Relaxed structures: HfZr4O10

In HfZr4O10, every O atom was replaced by S or Se. Each began in the structure of HfZr4O10, and the atoms and the lattice relaxed within its symmetry.

HfZr4S10 (R-3m), unstable to distortion according to a learned potential, relaxed in r2SCAN:
{"group": "R-3m", "cell": {"a": 4.706, "c": 46.02}, "sites": [["Hf", "3a", 0, 0, 0], ["S", "6c", 0, 0, 0.0551], ["S", "6c", 0, 0, 0.1443], ["S", "6c", 0, 0, 0.256], ["S", "6c", 0, 0, 0.3436], ["S", "6c", 0, 0, 0.4553], ["Zr", "6c", 0, 0, 0.2002], ["Zr", "6c", 0, 0, 0.3996]]}

HfZr4S10 (R-3m), unstable to distortion according to a learned potential, relaxed in PBEsol:
{"group": "R-3m", "cell": {"a": 4.694, "c": 43.364}, "sites": [["Hf", "3a", 0, 0, 0], ["S", "6c", 0, 0, 0.058], ["S", "6c", 0, 0, 0.1414], ["S", "6c", 0, 0, 0.2586], ["S", "6c", 0, 0, 0.341], ["S", "6c", 0, 0, 0.4584], ["Zr", "6c", 0, 0, 0.2], ["Zr", "6c", 0, 0, 0.3999]]}

HfZr4Se10 (R-3m), relaxed in r2SCAN:
{"group": "R-3m", "cell": {"a": 5.007, "c": 46.447}, "sites": [["Hf", "3a", 0, 0, 0], ["Se", "6c", 0, 0, 0.0571], ["Se", "6c", 0, 0, 0.1423], ["Se", "6c", 0, 0, 0.2579], ["Se", "6c", 0, 0, 0.3417], ["Se", "6c", 0, 0, 0.4575], ["Zr", "6c", 0, 0, 0.2001], ["Zr", "6c", 0, 0, 0.3998]]}
